Relaxed structures: TiAl2

Shear strain was applied to TiAl2 between [001] and [010]. The strain is the decrease of the right angle between them, in hundredths of a radian. Only the atoms relaxed in the strained cells.

TiAl2 (Cmmm), relaxed in r2SCAN (VASP):
{"group": "Cmmm", "cell": {"a": 3.912, "b": 12.072, "c": 3.989}, "sites": [["Al", "2a", 0, 0, 0], ["Al", "2c", 0, 0.5, 0.5], ["Al", "4j", 0, 0.1724, 0.5], ["Ti", "4i", 0, 0.3436, 0]]}

TiAl2 (Cmmm), relaxed in revTPSS (VASP):
{"group": "Cmmm", "cell": {"a": 3.901, "b": 12.046, "c": 3.973}, "sites": [["Al", "2a", 0, 0, 0], ["Al", "2c", 0, 0.5, 0.5], ["Al", "4j", 0, 0.1725, 0.5], ["Ti", "4i", 0, 0.3433, 0]]}

TiAl2 (Cmmm), +2.25% shear strain between [001] and [010], relaxed in r2SCAN (VASP):
{"group": "C2/m", "cell": {"a": 12.073, "b": 3.912, "c": 3.99, "beta": 91.29}, "sites": [["Al", "2a", 0, 0, 0], ["Al", "2d", 0, 0.5, 0.5], ["Al", "4i", 0.1724, 0, 0.5001], ["Ti", "4i", 0.1564, 0.5, 0.9999]]}

TiAl2 (Cmmm), +2.25% shear strain between [001] and [010], relaxed in PBEsol (VASP):
{"group": "C2/m", "cell": {"a": 12.057, "b": 3.902, "c": 3.97, "beta": 91.29}, "sites": [["Al", "2a", 0, 0, 0], ["Al", "2d", 0, 0.5, 0.5], ["Al", "4i", 0.1728, 0, 0.5003], ["Ti", "4i", 0.1562, 0.5, 0]]}

TiAl2 (Cmmm), +4.5% shear strain between [001] and [010], relaxed in r2SCAN (VASP):
{"group": "C2/m", "cell": {"a": 12.075, "b": 3.912, "c": 3.99, "beta": 92.58}, "sites": [["Al", "2a", 0, 0, 0], ["Al", "2d", 0, 0.5, 0.5], ["Al", "4i", 0.1724, 0, 0.5003], ["Ti", "4i", 0.1565, 0.5, 0.9998]]}

TiAl2 (Cmmm), +4.5% shear strain between [001] and [010], relaxed in PBEsol (VASP):
{"group": "C2/m", "cell": {"a": 12.059, "b": 3.902, "c": 3.971, "beta": 92.58}, "sites": [["Al", "2a", 0, 0, 0], ["Al", "2d", 0, 0.5, 0.5], ["Al", "4i", 0.1727, 0, 0.5006], ["Ti", "4i", 0.1563, 0.5, 0.0001]]}

TiAl2 (Cmmm), +6.75% shear strain between [001] and [010], relaxed in r2SCAN (VASP):
{"group": "C2/m", "cell": {"a": 12.079, "b": 3.912, "c": 3.992, "beta": 93.87}, "sites": [["Al", "2a", 0, 0, 0], ["Al", "2d", 0, 0.5, 0.5], ["Al", "4i", 0.1723, 0, 0.5005], ["Ti", "4i", 0.1565, 0.5, 0.9998]]}

TiAl2 (Cmmm), +6.75% shear strain between [001] and [010], relaxed in PBEsol (VASP):
{"group": "C2/m", "cell": {"a": 12.063, "b": 3.902, "c": 3.972, "beta": 93.87}, "sites": [["Al", "2a", 0, 0, 0], ["Al", "2d", 0, 0.5, 0.5], ["Al", "4i", 0.1726, 0, 0.5009], ["Ti", "4i", 0.1563, 0.5, 0.0003]]}

TiAl2 (Cmmm), +6.75% shear strain between [001] and [010], relaxed in LDA (GPAW):
{"group": "C2/m", "cell": {"a": 11.962, "b": 3.869, "c": 3.931, "beta": 93.87}, "sites": [["Al", "2a", 0, 0, 0], ["Al", "2d", 0, 0.5, 0.5], ["Al", "4i", 0.1728, 0, 0.501], ["Ti", "4i", 0.1562, 0.5, 0.0004]]}

TiAl2 (Cmmm), +6.75% shear strain between [001] and [010], relaxed in revTPSS (VASP):
{"group": "C2/m", "cell": {"a": 12.053, "b": 3.901, "c": 3.975, "beta": 93.87}, "sites": [["Al", "2a", 0, 0, 0], ["Al", "2d", 0, 0.5, 0.5], ["Al", "4i", 0.1723, 0, 0.5007], ["Ti", "4i", 0.1568, 0.5, 0.0001]]}
